CsK2Co3Se6 (C2/m)

This crystal was built from KIrSe2 (R-3m) by replacing Ir by Co, then replacing 33.3% of the K by Cs in an ordered pattern.

How was it computed?
HSE06: hybrid DFT (our DFT code), gave the structure
r2SCAN: meta-GGA DFT (our DFT code), relaxed for itself
PBEsol+U: plane-wave DFT (VASP; U = 5 eV on Co d), relaxed for itself

Computing times, on virtual CPUs of a shared AMD EPYC server
Method | k-points | One run
HSE06 (our DFT code) | 5×5×3 | 64 s on 4 CPUs
r2SCAN (our DFT code) | 5×5×3 | 95 s on 1 CPU
PBEsol+U (VASP) | 5×5×3 | not given
mBJ (VASP) | 5×5×3 | not given
HLE17 (VASP) | 5×5×3 | not given
DD-RSH-CAM (VASP) | 3×3×2 | not given
One run is the wall time to compute the 12-atom cell from scratch, at fixed geometry with those k-points, plus any analysis of its bands, orbitals and charges, which differs between methods. One run of DD-RSH-CAM (VASP) leaves out the run for its permittivity.

The properties listed below are for a state with no moment on Co.

Where are the atoms?
The crystal is monoclinic, C2/m (No. 12), with a = 6.384 Å, b = 11.058 Å, c = 7.816 Å, β = 105.8°. Its sites are Cs 2a (0, 0, 0); K 4g (0, 0.3336, 0); Se 4i (0.226, 0, 0.659), 8j (0.283, 0.1698, 0.341); Co 2d (0, 1/2, 1/2), 4h (0, 0.1666, 1/2). Co has 6 Se at 2.41 to 2.46 Å.

What does the calculation predict?
Band gap (eV): HSE06 gives 1.53, r2SCAN gives 1.02, PBEsol+U gives 0.75
Formation energy (eV/atom): HSE06 gives −0.666, r2SCAN gives −0.659
Volume per atom (Å³): HSE06 gives 22.12, r2SCAN gives 22.18, PBEsol+U gives 21.53
Harmonic-mean hole mass (m_e): PBEsol+U gives 0.43

In HSE06 the gap is indirect. HLE17 in the program VASP disagrees on the harmonic-mean hole mass, giving 0.75 m_e. The hybrid DD-RSH-CAM in the program VASP disagrees on the band gap, giving 2.01 eV.

What is known of its stability?
At 0 K, HSE06 finds no imaginary vibration at the zone centre. Its HSE06 energy of mixing from KCoSe2 and CsCoSe2 in the R-3m structure is +10 meV/atom.